Relaxed structures: InYSc2N4

One point defect at a time was put into InYSc2N4: N vacancy (site 2 of 4); Y vacancy. The perfect cell has 32 atoms. Its lattice was held, and the atoms relaxed.

A neutral N vacancy (site 2 of 4) in InYSc2N4 (Pmm2), 32-atom cell, spin-polarized, relaxed in PBE (VASP):
{"group": "Fmm2", "cell": {"a": 9.389, "b": 15.277, "c": 13.288}, "sites": [["In", "8c", 0, 0.1197, 0.5392], ["In", "8c", 0, 0.1274, 0.0465], ["N", "4a", 0, 0, 0.9498], ["N", "8b", 0.25, 0.25, 0.2838], ["N", "8c", 0, 0.124, 0.2141], ["N", "8c", 0, 0.1247, 0.7131], ["N", "8c", 0, 0.2484, 0.9498], ["N", "8d", 0.2452, 0, 0.2879], ["N", "16e", 0.2472, 0.1244, 0.0513], ["Sc", "4a", 0, 0, 0.2822], ["Sc", "4a", 0, 0, 0.7858], ["Sc", "8c", 0, 0.2497, 0.2879], ["Sc", "16e", 0.2484, 0.1255, 0.7101], ["Y", "8b", 0.25, 0.25, 0.4598], ["Y", "8d", 0.2424, 0, 0.9609]]}

A neutral Y vacancy in InYSc2N4 (Pmm2), 32-atom cell, spin-polarized, relaxed in PBE (VASP):
{"group": "Fmm2", "cell": {"a": 9.389, "b": 15.277, "c": 13.288}, "sites": [["In", "16e", 0.2381, 0.1204, 0.2939], ["N", "4a", 0, 0, 0.0165], ["N", "4a", 0, 0, 0.5387], ["N", "8b", 0.25, 0.25, 0.1987], ["N", "8c", 0, 0.1261, 0.7978], ["N", "8c", 0, 0.1325, 0.3083], ["N", "8c", 0, 0.2483, 0.5337], ["N", "8d", 0.2445, 0, 0.7032], ["N", "16e", 0.2482, 0.1243, 0.9646], ["Sc", "8b", 0.25, 0.25, 0.036], ["Sc", "8c", 0, 0.1217, 0.4636], ["Sc", "8c", 0, 0.127, 0.9543], ["Sc", "8d", 0.2301, 0, 0.0417], ["Y", "4a", 0, 0, 0.71], ["Y", "8c", 0, 0.2497, 0.7085]]}
